Relaxed structures from a DFT study of Ta on Te's site in TeO2 (P41212)

They can include metastable forms and reference structures, such as a clean host or a free molecule. Learned potentials proposed many of the starting structures, and made any amorphous part.

A periodic cell (O32TaTe15, charge +1), relaxed in r2SCAN:
48
Lattice="-9.6885 0 0 0 -9.6885 0 -4.8443 -4.8443 7.7035" pbc="T T T"
Te -4.766 -9.508 0.002
Te -9.519 -4.707 0.024
Ta -9.485 -9.403 0.211
O -3.126 -1.123 0.443
O -3.106 -5.989 0.545
O -7.837 -5.86 0.566
O -8.214 -1.19 0.601
O -4.204 -8.407 1.418
O -8.869 -8.229 1.431
O -4.11 -3.53 1.383
O -9.061 -3.574 1.466
Te -2.584 -2.286 1.819
Te -7.469 -2.313 1.938
Te -2.595 -7.113 1.974
Te -7.243 -6.942 1.994
O -10.647 -10.189 2.082
O -6.154 -10.394 2.451
O -10.929 -5.566 2.454
O -5.994 -5.4 2.499
O -3.585 -11.356 3.281
O -8.52 -11.469 3.403
O -3.703 -6.585 3.408
O -8.396 -6.467 3.398
Te -9.773 -9.803 3.767
Te -5.017 -9.88 3.874
Te -9.84 -4.982 3.877
Te -4.937 -4.95 4.002
O -11.45 -8.566 4.295
O -6.56 -8.519 4.396
O -11.528 -3.799 4.409
O -6.621 -3.751 4.406
O -10.435 -10.978 5.071
O -10.311 -6.185 5.247
O -5.496 -11.067 5.269
O -5.469 -6.067 5.434
Te -11.984 -12.245 5.739
Te -11.941 -7.43 5.73
Te -7.158 -12.344 5.833
Te -7.125 -7.411 5.805
O -8.522 -4.161 6.242
O -13.306 -8.97 6.285
O -8.434 -9.025 6.258
O -13.296 -4.08 6.455
O -6.143 -13.137 7.239
O -10.837 -12.721 7.163
O -10.858 -7.974 7.181
O -6.063 -7.978 7.268
Te -9.529 -9.537 7.694

A periodic cell (O32TaTe15, charge -1), relaxed in r2SCAN:
48
Lattice="-9.6885 0 0 0 -9.6885 0 -4.8443 -4.8443 7.7035" pbc="T T T"
Te -4.767 -9.518 0.012
Te -9.536 -4.745 0.065
Te -4.668 -4.689 0.125
O -3.501 -1.394 0.405
O -3.095 -6.106 0.524
O -8.102 -1.184 0.505
O -7.879 -5.906 0.647
O -1.142 -0.651 0.941
O -8.921 -8.337 1.276
O -4.079 -8.536 1.479
O -9.054 -3.583 1.467
O -4.043 -3.692 1.557
Te -2.372 -2.039 1.815
Te -7.46 -2.275 1.915
Te -7.413 -7.139 2.013
Te -2.562 -7.109 2.021
O -6.199 -10.312 2.447
O -10.982 -5.485 2.478
O -6.114 -5.597 2.711
O -3.6 -11.196 3.219
O -8.546 -11.531 3.374
O -8.617 -6.658 3.368
O -3.688 -6.589 3.437
Te -10.033 -10.018 3.818
Te -4.973 -9.812 3.81
Te -9.814 -4.988 3.884
Te -4.955 -4.908 4.017
O -11.563 -8.583 4.403
O -6.633 -3.681 4.36
O -11.262 -3.564 4.376
O -6.55 -8.419 4.453
O -5.495 -10.986 5.195
O -10.397 -6.11 5.279
O -10.21 -10.913 5.512
O -5.372 -5.832 5.649
Te -11.89 -12.2 5.813
Te -7.136 -12.238 5.782
Te -11.991 -7.437 5.821
Te -7.191 -7.449 5.906
O -13.104 -4.084 6.23
O -8.457 -4.107 6.32
O -13.295 -9.013 6.353
O -8.383 -8.97 6.401
O -5.949 -12.891 7.074
O -10.856 -7.968 7.233
O -10.856 -12.692 7.322
O -6.03 -8.015 7.282
Ta -14.325 -14.324 7.63

A periodic cell (O32TaTe15, atomic moments summing to 0.7 μB), relaxed in r2SCAN:
48
Lattice="-9.6885 0 0 0 -9.6885 0 -4.8443 -4.8443 7.7035" pbc="T T T"
Ta -9.528 -9.519 0.041
Te -9.525 -4.736 0.056
Te -4.708 -4.676 0.079
O -3.44 -1.404 0.248
O -3.134 -6.057 0.547
O -8.084 -1.19 0.505
O -7.912 -5.932 0.64
O -1.118 -10.391 1.157
O -4.094 -8.518 1.449
O -8.933 -8.386 1.359
O -9.057 -3.572 1.463
O -4.09 -3.628 1.508
Te -2.463 -2.187 1.666
Te -7.459 -2.279 1.926
Te -7.401 -7.115 2.038
Te -2.578 -7.113 2.008
O -6.125 -10.365 2.428
O -11.005 -5.484 2.492
O -6.113 -5.591 2.695
O -3.399 -11.11 3.145
O -8.542 -11.454 3.374
O -8.615 -6.651 3.388
O -3.706 -6.616 3.442
Te -4.936 -9.846 3.807
Te -9.887 -9.866 3.894
Te -9.844 -4.964 3.888
Te -4.967 -4.936 4.033
O -11.43 -8.516 4.436
O -6.545 -8.494 4.431
O -6.643 -3.728 4.384
O -11.322 -3.58 4.391
O -5.407 -11.076 5.157
O -10.392 -6.062 5.32
O -10.235 -10.874 5.441
O -5.384 -5.885 5.649
Te -7.117 -12.263 5.794
Te -11.979 -12.244 5.829
Te -11.978 -7.391 5.839
Te -7.174 -7.437 5.847
O -13.284 -8.986 6.346
O -13.169 -4.081 6.307
O -8.481 -4.072 6.293
O -8.437 -8.95 6.354
O -5.982 -12.949 7.122
O -10.861 -12.69 7.287
O -6.082 -8.019 7.271
O -10.872 -7.934 7.267
Te -9.623 -14.344 7.69

A periodic cell (O32TaTe15, charge +1), relaxed in r2SCAN:
48
Lattice="-9.6885 0 0 0 -9.6885 0 -4.8443 -4.8443 7.7035" pbc="T T T"
Te -9.507 -4.765 0.016
Te -4.673 -4.694 0.006
O -3.11 -1.208 0.44
O -3.111 -6.041 0.533
O -8.277 -1.308 0.519
O -7.867 -5.987 0.556
O -8.911 -8.425 1.301
O -4.147 -8.469 1.427
O -4.139 -3.593 1.435
O -9.01 -3.685 1.486
Te -7.482 -2.34 1.909
Te -2.55 -2.296 1.884
Te -7.345 -7.106 1.985
Te -2.583 -7.129 1.982
O -10.839 -10.309 2.233
O -6.206 -10.378 2.457
O -10.995 -5.525 2.461
O -6.093 -5.565 2.596
O -8.568 -11.495 3.346
O -3.638 -11.408 3.305
O -8.569 -6.657 3.335
O -3.715 -6.627 3.418
Te -9.781 -9.809 3.73
Te -9.822 -5.019 3.845
Te -5.019 -9.891 3.851
Te -4.942 -4.967 3.96
O -11.427 -8.58 4.311
O -6.618 -3.717 4.33
O -11.368 -3.637 4.337
O -6.494 -8.452 4.423
O -10.29 -10.898 5.192
O -5.525 -11.04 5.267
O -10.382 -6.133 5.258
O -5.381 -5.909 5.58
Te -11.833 -12.148 5.722
Te -11.944 -7.46 5.742
Te -7.155 -12.347 5.787
Te -7.101 -7.422 5.869
O -8.457 -4.219 6.237
O -13.247 -9.05 6.303
O -8.366 -8.985 6.314
O -13.14 -4.077 6.323
O -6.074 -13.13 7.141
O -10.748 -12.727 7.156
O -10.824 -7.968 7.177
O -5.971 -7.975 7.276
Ta -14.267 -14.342 7.616
Te -9.564 -14.386 7.693

A periodic cell (O32TaTe15, charge +1), relaxed in r2SCAN:
48
Lattice="-9.6885 0 0 0 -9.6885 0 -4.8443 -4.8443 7.7035" pbc="T T T"
Te -9.525 -4.744 0.013
Te -4.678 -4.677 0.001
O -3.12 -1.161 0.438
O -3.111 -6.011 0.524
O -8.294 -1.278 0.538
O -7.88 -5.951 0.554
O -8.912 -8.37 1.341
O -4.177 -8.431 1.409
O -4.131 -3.557 1.416
O -9.035 -3.655 1.482
Te -7.494 -2.33 1.912
Te -2.557 -2.268 1.863
Te -2.598 -7.117 1.968
Te -7.32 -7.045 1.986
O -10.807 -10.266 2.193
O -6.199 -10.371 2.445
O -10.985 -5.532 2.453
O -6.074 -5.5 2.548
O -3.621 -11.372 3.297
O -8.567 -11.477 3.356
O -8.521 -6.594 3.356
O -3.729 -6.603 3.397
Te -9.794 -9.792 3.741
Te -5.033 -9.876 3.851
Te -9.843 -4.998 3.85
Te -4.95 -4.95 3.963
O -11.445 -8.57 4.308
O -11.428 -3.664 4.345
O -6.633 -3.72 4.343
O -6.526 -8.458 4.409
O -10.337 -10.911 5.164
O -5.533 -11.038 5.259
O -10.381 -6.134 5.252
O -5.419 -5.952 5.521
Te -11.883 -12.157 5.719
Te -11.959 -7.443 5.738
Te -7.172 -12.34 5.791
Te -7.113 -7.4 5.846
O -8.495 -4.194 6.223
O -13.274 -9.023 6.296
O -8.399 -8.973 6.291
O -13.203 -4.067 6.355
O -10.789 -12.721 7.15
O -6.118 -13.133 7.162
O -10.854 -7.952 7.181
O -6.003 -7.963 7.268
Te -9.586 -14.369 7.69
Ta -14.299 -14.301 7.694

A periodic cell (O32TaTe15, atomic moments summing to 0.7 μB), relaxed in r2SCAN:
48
Lattice="-9.6885 0 0 0 -9.6885 0 -4.8443 -4.8443 7.7035" pbc="T T T"
Te -9.519 -4.782 0.028
O -7.883 -6.067 0.423
O -3.087 -6.031 0.45
O -3.152 -1.222 0.471
O -8.155 -1.179 0.568
O -8.955 -8.388 1.408
O -4.135 -8.444 1.388
O -8.915 -3.675 1.447
O -4.122 -3.588 1.368
Te -7.437 -7.168 1.889
Te -2.548 -7.13 1.885
Te -7.451 -2.27 1.928
Te -2.588 -2.311 1.919
O -10.875 -10.274 2.236
O -6.079 -5.419 2.261
O -10.938 -5.521 2.414
O -6.263 -10.236 2.562
O -8.61 -11.482 3.333
O -3.709 -11.412 3.304
O -3.685 -6.59 3.284
O -8.484 -6.54 3.324
Te -9.803 -9.793 3.721
Te -9.8 -4.997 3.823
Te -5.039 -5.035 3.771
Te -5.01 -9.772 3.898
O -11.462 -8.544 4.309
O -6.617 -3.667 4.311
O -11.402 -3.647 4.297
O -6.275 -8.227 4.568
O -10.362 -10.901 5.156
O -10.37 -6.112 5.238
O -5.547 -10.937 5.292
Te -11.892 -12.183 5.692
Te -11.966 -7.421 5.735
Te -7.122 -12.291 5.779
Te -7.047 -7.308 6.049
O -8.464 -8.929 6.219
O -13.351 -8.946 6.287
O -8.393 -4.212 6.264
O -13.177 -4.105 6.264
O -5.541 -5.943 6.521
O -10.768 -12.757 7.104
O -5.995 -12.916 7.168
O -10.896 -7.953 7.187
O -6.213 -8.254 7.46
Ta -14.306 -14.344 7.575
Te -9.524 -9.54 7.646
Te -9.554 -14.373 7.669

A periodic cell (O32TaTe15, atomic moments summing to 0.7 μB), relaxed in r2SCAN:
48
Lattice="-9.6885 0 0 0 -9.6885 0 -4.8443 -4.8443 7.7035" pbc="T T T"
Te -4.757 -9.521 0
Ta -9.486 -9.502 0.105
Te -9.499 -4.735 0.067
Te -4.677 -4.683 0.09
O -3.402 -1.401 0.274
O -3.094 -6.069 0.545
O -8.058 -1.191 0.541
O -7.886 -5.946 0.639
O -1.086 -10.397 1.187
O -8.91 -8.381 1.423
O -4.072 -8.528 1.455
O -9.032 -3.58 1.48
O -4.066 -3.643 1.53
Te -2.446 -2.208 1.693
Te -2.567 -7.121 2.012
Te -7.434 -2.29 1.956
Te -7.348 -7.09 2.054
O -6.093 -10.388 2.456
O -10.979 -5.509 2.514
O -6.087 -5.553 2.659
O -3.369 -11.12 3.169
O -8.516 -11.467 3.407
O -8.552 -6.626 3.413
O -3.707 -6.633 3.434
Te -4.913 -9.847 3.834
Te -9.822 -4.971 3.907
Te -9.857 -9.877 3.95
Te -4.936 -4.961 4.035
O -6.532 -8.514 4.434
O -6.607 -3.737 4.404
O -11.319 -3.601 4.406
O -11.406 -8.518 4.45
O -5.378 -11.075 5.191
O -10.359 -6.076 5.337
O -10.22 -10.89 5.482
O -5.383 -5.962 5.593
Te -7.094 -12.289 5.82
Te -7.138 -7.433 5.843
Te -11.971 -12.273 5.85
Te -11.954 -7.399 5.858
O -13.171 -4.105 6.314
O -8.472 -4.085 6.299
O -13.252 -8.994 6.358
O -8.402 -8.959 6.375
O -5.979 -12.982 7.163
O -10.857 -12.719 7.309
O -6.038 -8.017 7.27
O -10.844 -7.938 7.287

A periodic cell (O64TaTe31, charge +1), relaxed in r2SCAN:
96
Lattice="0 9.6885 -7.7035 9.6885 0 -7.7035 -9.6885 0 -7.7035" pbc="T T T"
O -0.972 9.198 -21.054
O 1.15 7.912 -19.739
Te -0.09 9.583 -19.374
O -0.773 8.433 -18.064
O 4.132 8.417 -17.9
Te -2.282 7.104 -17.381
Te 2.567 7.129 -17.344
O -3.606 5.534 -16.82
O 1.288 5.521 -16.825
O -1.12 6.616 -15.979
O -6.006 6.631 -15.878
O 3.719 6.606 -15.941
Te -4.706 4.995 -15.392
Te 0.176 5.031 -15.392
Ta 0.227 0.286 -15.242
O 6.608 8.552 -15.009
O -3.077 3.71 -14.91
O 1.843 3.822 -14.861
O -3.069 8.563 -14.898
O 1.766 8.575 -14.873
O -8.255 8.462 -14.832
O 0.815 1.454 -14.008
O -4.166 6.119 -13.985
O 0.648 6.192 -13.986
O 5.598 6.175 -14.022
Te 7.145 7.423 -13.604
Te -2.565 2.589 -13.481
Te -7.477 7.362 -13.482
Te -2.562 7.418 -13.487
Te 2.283 7.439 -13.464
Te 2.444 2.744 -13.438
O -6.123 4.181 -12.981
O -1.226 4.161 -12.95
O 3.684 4.31 -12.977
O -6.188 9.009 -13.034
O 3.616 9.015 -12.978
O -1.22 8.964 -12.906
O -3.702 3.117 -12.088
O -3.712 7.952 -12.096
O 6.164 8.091 -12.147
O 6.006 3.092 -12.047
O 1.297 3.229 -12.025
O 1.203 7.967 -12.005
Te -5.001 4.731 -11.573
Te -5.039 9.534 -11.622
Te 4.729 9.578 -11.565
Te 9.526 4.623 -11.49
Te -0.109 4.748 -11.547
Te 4.778 4.732 -11.485
Te -0.126 9.539 -11.491
O -1.712 1.193 -11.157
O 3.077 1.169 -11.064
O -6.613 6.003 -11.072
O -6.582 1.137 -11.026
O 7.902 5.9 -11.033
O 3.131 5.986 -11.004
O -1.697 6.06 -11.032
O -0.63 3.593 -10.151
O 4.243 8.388 -10.187
O 9.028 3.452 -10.089
O -5.505 3.599 -10.148
O 4.19 3.567 -10.139
O -0.609 8.475 -9.993
Te -2.237 2.278 -9.692
Te 7.361 2.16 -9.609
Te -7.087 2.308 -9.639
Te 2.546 2.276 -9.639
Te 2.6 7.145 -9.627
Te -2.258 7.169 -9.617
O -3.542 0.684 -9.163
O 5.985 0.667 -9.212
O 1.278 0.657 -9.144
O -3.543 5.537 -9.136
O 1.256 5.579 -9.087
O -8.414 0.761 -8.976
O -1.128 1.738 -8.27
O 8.385 1.343 -8.21
O 3.659 1.744 -8.206
O -5.963 1.776 -8.229
O -1.184 6.624 -8.158
Te -4.664 0.164 -7.739
Te 0.155 0.151 -7.717
Te 4.934 0.152 -7.723
Te -4.661 5.017 -7.724
Te 0.141 4.979 -7.695
O -3.076 3.717 -7.18
O 1.735 3.697 -7.198
O -4.172 1.286 -6.312
O 0.659 1.287 -6.305
O 5.534 1.27 -6.334
O 0.645 6.053 -6.224
Te -2.562 2.567 -5.775
Te 2.27 2.562 -5.788
O -1.252 4.113 -5.237
O 1.17 3.067 -4.349
O -1.798 1.086 -3.346

A periodic cell (O64TaTe31, charge -1), relaxed in r2SCAN:
96
Lattice="0 9.6885 -7.7035 9.6885 0 -7.7035 -9.6885 0 -7.7035" pbc="T T T"
O 1.108 7.804 -19.749
Te -0.358 9.342 -19.285
Te 4.65 9.529 -19.277
O -1.685 6.055 -18.7
O 4.148 8.426 -17.827
O -0.599 8.429 -17.591
Te -2.221 7.148 -17.266
Te 2.565 7.123 -17.29
O -3.554 5.508 -16.83
O 1.233 5.55 -16.785
O 3.667 6.596 -15.855
O -1.193 6.549 -15.804
Te -4.694 4.982 -15.438
Te 0.161 4.988 -15.344
Te 4.991 4.993 -15.33
O 6.183 8.253 -15.043
O -3.088 3.627 -14.936
O 1.8 3.732 -14.879
O -8.151 8.49 -14.902
O 1.704 8.521 -14.803
O -3.051 8.563 -14.799
O 8.502 9.049 -14.443
O 0.745 1.35 -14.123
O -4.145 6.079 -14.014
O 5.594 5.964 -13.878
O 0.679 6.098 -13.912
Te 7.309 7.651 -13.609
Te -2.543 2.56 -13.484
Te 2.28 2.58 -13.466
Te -7.497 7.382 -13.501
Te -2.575 7.386 -13.405
Te 2.287 7.439 -13.386
O 3.586 4.187 -12.962
O -6.226 9.033 -12.96
O 3.576 9.05 -12.979
O -6.157 4.184 -12.942
O -1.318 4.217 -12.938
O -1.278 8.892 -12.706
O 6.127 8.218 -12.208
O -3.721 3.077 -12.125
O 1.133 3.136 -12.083
O 6.003 3.11 -12.068
O -3.806 7.876 -12.066
O 1.197 7.965 -11.926
Te -4.998 4.709 -11.551
Te 4.739 4.734 -11.581
Te 4.743 9.615 -11.6
Te -0.14 4.717 -11.547
Te 9.53 4.698 -11.529
Te -0.131 9.593 -11.392
O -1.857 1.124 -11.063
O -6.567 1.246 -11.119
O 3.097 6.017 -11.051
O 3.134 1.188 -11
O -6.582 5.991 -10.994
O -1.669 6.122 -10.975
O -0.71 3.589 -10.158
O 4.178 3.627 -10.159
O 4.204 8.435 -10.213
O -5.443 3.587 -10.13
O 8.975 3.573 -10.124
O -0.57 8.687 -9.763
Te 2.605 7.166 -9.651
Te -7.122 2.265 -9.635
Te -2.302 2.259 -9.632
Te 2.584 2.32 -9.601
Te 7.362 2.264 -9.635
Te -2.352 7.115 -9.526
O -8.314 0.729 -9.192
O -3.533 0.647 -9.064
O 6.09 0.653 -9.147
O -3.593 5.579 -9.093
O 1.246 5.562 -9.102
O 1.405 0.697 -8.969
O 8.547 1.61 -8.34
O -1.111 1.754 -8.261
O -5.963 1.717 -8.231
O 3.765 1.905 -8.196
O 3.723 6.61 -8.237
O -1.226 6.544 -8.138
Ta -9.516 0.2 -7.751
Te -4.694 0.146 -7.676
Te 4.928 0.136 -7.741
Te 0.164 0.169 -7.678
Te 0.137 4.952 -7.714
O -3.089 3.627 -7.233
O 1.728 3.689 -7.184
O 5.64 1.137 -6.304
O -4.197 1.271 -6.254
O 0.639 6.061 -6.271
O 0.634 1.302 -6.232
Te -2.553 2.566 -5.773
Te 2.255 2.561 -5.754
O -1.288 4.168 -5.245
O 1.135 3.097 -4.339
O -1.784 1.187 -3.377

A periodic cell (O64TaTe31, atomic moments summing to 0.7 μB), relaxed in r2SCAN:
96
Lattice="0 9.6885 -7.7035 9.6885 0 -7.7035 -9.6885 0 -7.7035" pbc="T T T"
O 1.095 7.894 -19.762
Te -0.192 9.51 -19.205
O -1.684 6.025 -18.715
O 4.133 8.422 -17.861
O -0.594 8.47 -17.681
Te -2.254 7.112 -17.299
Te 2.554 7.107 -17.316
O -3.544 5.523 -16.834
O 1.251 5.524 -16.795
O -1.168 6.578 -15.86
O 3.671 6.588 -15.888
Ta 0.148 0.179 -15.369
Te -4.68 4.988 -15.424
Te 0.154 4.989 -15.363
Te 4.979 4.994 -15.389
O 6.261 8.256 -15.212
O -3.068 3.647 -14.931
O 1.764 3.712 -14.866
O -8.137 8.478 -14.921
O 1.723 8.547 -14.827
O -3.032 8.57 -14.843
O 8.552 8.972 -14.264
O 0.73 1.312 -14.044
O -4.135 6.09 -14.016
O 5.565 6.035 -13.947
O 0.669 6.117 -13.943
Te 7.231 7.485 -13.777
Te -2.542 2.555 -13.489
Te -7.494 7.399 -13.501
Te 2.3 2.59 -13.448
Te -2.559 7.403 -13.441
Te 2.279 7.427 -13.421
O -6.134 4.183 -12.973
O 3.596 4.189 -12.97
O -6.226 9.04 -12.989
O 3.661 8.989 -13.02
O -1.286 4.178 -12.929
O -1.251 8.905 -12.75
O 6.35 8.309 -12.311
O -3.72 3.049 -12.119
O 5.998 3.1 -12.068
O -3.785 7.905 -12.099
O 1.164 3.118 -12.044
O 1.221 7.974 -11.951
Te -4.996 4.694 -11.555
Te 4.732 4.718 -11.564
Te -5.038 9.528 -11.595
Te 4.785 9.579 -11.627
Te -0.129 4.726 -11.541
Te 9.544 4.669 -11.521
Te -0.133 9.58 -11.394
O -6.549 1.128 -11.073
O -1.704 1.197 -11.021
O 3.098 1.182 -11.015
O -6.597 5.986 -11.027
O 3.088 5.962 -11.032
O -1.661 6.098 -11.022
O 4.318 8.327 -10.287
O 9.003 3.533 -10.115
O -5.474 3.573 -10.144
O -0.672 3.625 -10.11
O 4.205 3.594 -10.148
O -0.606 8.623 -9.804
Te 2.632 7.158 -9.657
Te -7.135 2.204 -9.636
Te 7.364 2.24 -9.636
Te -2.273 2.309 -9.6
Te 2.574 2.328 -9.617
Te -2.352 7.131 -9.599
O 6.027 0.675 -9.216
O -8.367 0.711 -9.137
O -3.527 0.683 -9.104
O -3.603 5.561 -9.134
O 1.251 5.615 -9.082
O 1.332 0.713 -9.029
O 8.482 1.522 -8.303
O -5.978 1.706 -8.219
O -1.129 1.788 -8.203
O 3.714 1.864 -8.19
O -1.261 6.548 -8.176
O 3.74 6.61 -8.231
Te 4.907 0.149 -7.78
Te -4.674 0.148 -7.709
Te 0.159 0.175 -7.665
Te 0.15 4.968 -7.703
O -3.094 3.661 -7.221
O 1.74 3.701 -7.189
O 5.639 1.147 -6.36
O -4.188 1.267 -6.28
O 0.63 6.082 -6.255
O 0.659 1.303 -6.241
Te -2.561 2.566 -5.78
Te 2.278 2.568 -5.767
O -1.274 4.149 -5.24
O 1.165 3.083 -4.339
O -1.783 1.162 -3.377

A periodic cell (O64TaTe31, charge +1), relaxed in r2SCAN:
96
Lattice="0 9.6885 -7.7035 9.6885 0 -7.7035 -9.6885 0 -7.7035" pbc="T T T"
O -1.124 9.118 -20.939
O 1.099 7.885 -19.748
Te -0.142 9.562 -19.354
O -0.767 8.446 -17.982
O 4.102 8.417 -17.888
Te -2.288 7.106 -17.352
Te 2.553 7.119 -17.338
O -3.6 5.515 -16.826
O 1.275 5.502 -16.811
O -1.133 6.604 -15.948
O 3.706 6.604 -15.937
Te -4.711 4.977 -15.408
Te 0.156 5.011 -15.383
Te 5.022 5.024 -15.407
O 6.614 8.521 -14.988
O -3.081 3.683 -14.922
O 1.794 3.753 -14.87
O -8.332 8.395 -14.864
O -3.087 8.554 -14.863
O 1.737 8.555 -14.855
O 0.765 1.336 -14.074
O -4.174 6.085 -13.987
O 0.652 6.152 -13.967
O 5.562 6.159 -13.998
Te -2.569 2.582 -13.479
Te -7.522 7.343 -13.487
Te -2.587 7.4 -13.458
Te 7.162 7.429 -13.549
Te 2.367 2.662 -13.45
Te 2.266 7.431 -13.442
O -6.14 4.178 -12.977
O 3.624 4.229 -12.965
O -6.234 9.005 -13.026
O 3.59 9.021 -12.969
O -1.286 4.197 -12.931
O -1.25 8.922 -12.824
O -3.722 3.111 -12.098
O 1.197 3.147 -12.056
O -3.768 7.913 -12.087
O 6.11 8.041 -12.113
O 5.991 3.069 -12.044
O 1.183 7.956 -11.977
Te -4.993 4.749 -11.603
Te -5.069 9.516 -11.624
Te 4.727 9.566 -11.566
Te 9.514 4.624 -11.487
Te -0.125 4.728 -11.545
Te 4.745 4.696 -11.51
Te -0.129 9.55 -11.458
O -6.536 1.207 -11.059
O -1.733 1.188 -11.132
O 3.059 1.16 -11.062
O -6.619 5.995 -11.068
O 7.916 5.929 -11.023
O 3.111 5.971 -11.014
O -1.643 6.119 -10.996
O 4.192 8.41 -10.177
O 9.001 3.461 -10.083
O -5.457 3.632 -10.144
O -0.671 3.595 -10.14
O 4.176 3.554 -10.132
O -0.569 8.579 -9.864
Te -2.259 2.268 -9.666
Te -7.022 2.375 -9.662
Te 7.342 2.172 -9.624
Te 2.541 2.259 -9.627
Te 2.582 7.12 -9.631
Te -2.261 7.164 -9.557
O 5.999 0.641 -9.206
O 1.27 0.645 -9.123
O -3.533 0.651 -9.141
O 1.25 5.545 -9.076
O -3.528 5.565 -9.11
O -8.345 0.767 -9.044
O 8.399 1.364 -8.251
O -1.132 1.74 -8.255
O 3.662 1.724 -8.206
O -5.931 1.798 -8.242
O 3.686 6.609 -8.19
O -1.165 6.615 -8.122
Te 0.139 0.14 -7.704
Te 4.945 0.132 -7.719
Ta -9.451 0.237 -7.712
Te -4.678 0.157 -7.727
Te 0.131 4.945 -7.689
O -3.087 3.705 -7.174
O 1.721 3.66 -7.202
O 5.546 1.248 -6.33
O -4.188 1.274 -6.299
O 0.644 1.268 -6.282
O 0.641 5.996 -6.2
Te 2.256 2.541 -5.779
Te -2.571 2.554 -5.772
O -1.277 4.106 -5.221
O 1.155 3.06 -4.346
O -1.803 1.107 -3.364

A periodic cell (O64TaTe31, charge +1), relaxed in r2SCAN:
96
Lattice="0 9.6885 -7.7035 9.6885 0 -7.7035 -9.6885 0 -7.7035" pbc="T T T"
O -1.177 9.087 -20.882
O 1.085 7.878 -19.762
Te -0.153 9.548 -19.341
O -1.763 5.949 -18.729
O -0.74 8.443 -17.939
O 4.112 8.418 -17.877
Te -2.283 7.106 -17.341
Te 2.555 7.115 -17.332
O -3.588 5.513 -16.826
O 1.275 5.503 -16.808
O -1.137 6.601 -15.933
O 3.702 6.598 -15.927
Te -4.708 4.975 -15.415
Te 0.153 5.002 -15.384
Te 5.017 5.016 -15.402
O 6.608 8.502 -14.97
O -3.084 3.673 -14.921
O 1.778 3.729 -14.88
O -8.336 8.384 -14.887
O 1.731 8.541 -14.856
O -3.087 8.55 -14.86
O 0.755 1.293 -14.109
O -4.168 6.083 -13.995
O 0.663 6.134 -13.963
O 5.55 6.135 -13.985
Te -2.566 2.582 -13.474
Te 2.333 2.621 -13.462
Te -7.527 7.346 -13.497
Te -2.592 7.398 -13.453
Te 7.159 7.424 -13.518
Te 2.26 7.431 -13.432
O -6.131 4.181 -12.975
O 3.603 4.196 -12.967
O -6.242 9.006 -13.02
O 3.575 9.032 -12.959
O -1.298 4.208 -12.93
O -1.266 8.929 -12.801
O -3.717 3.112 -12.092
O 1.16 3.113 -12.076
O -3.78 7.9 -12.085
O 6.071 8.006 -12.097
O 5.992 3.072 -12.049
O 1.165 7.952 -11.974
Te -4.978 4.757 -11.609
Te -5.068 9.515 -11.62
Te 4.728 9.564 -11.565
Te 9.518 4.633 -11.494
Te -0.123 4.721 -11.547
Te 4.732 4.689 -11.53
Te -0.128 9.566 -11.455
O -6.511 1.239 -11.067
O -1.737 1.178 -11.113
O 3.062 1.158 -11.057
O -6.609 5.995 -11.063
O 3.107 5.973 -11.027
O -1.626 6.13 -10.985
O 4.173 8.426 -10.168
O 8.996 3.477 -10.086
O -5.431 3.647 -10.138
O -0.675 3.595 -10.139
O 4.177 3.555 -10.135
O -0.549 8.638 -9.817
Te -2.26 2.267 -9.656
Te -6.997 2.399 -9.668
Te 7.345 2.187 -9.629
Te 2.549 2.263 -9.626
Te 2.58 7.114 -9.636
Te -2.266 7.152 -9.541
O 6.022 0.639 -9.19
O -3.531 0.65 -9.136
O 1.272 0.653 -9.113
O -8.304 0.78 -9.077
O 1.258 5.532 -9.081
O -3.529 5.576 -9.105
O 8.425 1.396 -8.267
O -1.136 1.745 -8.241
O 3.677 1.729 -8.206
O -5.913 1.811 -8.243
O 3.692 6.605 -8.199
O -1.155 6.603 -8.122
Ta -9.439 0.22 -7.79
Te 0.139 0.14 -7.699
Te 4.954 0.131 -7.716
Te -4.68 0.159 -7.725
Te 0.137 4.934 -7.693
O -3.092 3.696 -7.184
O 1.731 3.656 -7.203
O 5.554 1.239 -6.318
O -4.181 1.27 -6.293
O 0.655 1.262 -6.276
O 0.65 5.987 -6.207
Te 2.265 2.54 -5.773
Te -2.571 2.552 -5.776
O -1.279 4.119 -5.225
O 1.159 3.066 -4.346
O -1.8 1.124 -3.371

A periodic cell (O32TaTe15, charge +1), relaxed in HSE06:
48
Lattice="-9.6885 0 0 0 -9.6885 0 -4.8443 -4.8443 7.7035" pbc="T T T"
Te -4.752 -9.489 0.001
Te -9.499 -4.693 0.025
Ta -9.466 -9.381 0.222
O -3.144 -1.127 0.44
O -3.115 -5.986 0.546
O -7.844 -5.859 0.568
O -8.236 -1.181 0.604
O -4.191 -8.399 1.407
O -8.874 -8.225 1.435
O -4.101 -3.536 1.381
O -9.048 -3.574 1.466
Te -2.605 -2.276 1.809
Te -7.489 -2.295 1.938
Te -2.609 -7.096 1.973
Te -7.263 -6.926 1.997
O -10.647 -10.187 2.083
O -6.148 -10.408 2.454
O -10.929 -5.577 2.458
O -5.996 -5.411 2.504
O -3.584 -11.349 3.271
O -8.52 -11.456 3.402
O -3.702 -6.569 3.399
O -8.398 -6.451 3.398
Te -9.795 -9.815 3.759
Te -5.03 -9.894 3.875
Te -9.858 -4.99 3.879
Te -4.946 -4.969 4.005
O -11.435 -8.561 4.298
O -6.55 -8.529 4.403
O -11.525 -3.799 4.41
O -6.606 -3.752 4.41
O -10.457 -10.98 5.056
O -10.325 -6.178 5.248
O -5.501 -11.067 5.265
O -5.477 -6.074 5.423
Te -11.973 -12.259 5.737
Te -11.925 -7.447 5.73
Te -7.135 -12.367 5.838
Te -7.109 -7.433 5.806
O -8.52 -4.145 6.242
O -13.298 -8.961 6.292
O -8.431 -9.017 6.265
O -13.297 -13.759 6.475
O -6.135 -13.163 7.247
O -10.834 -12.73 7.155
O -10.853 -7.986 7.176
O -6.057 -7.993 7.261
Te -9.516 -9.527 7.692
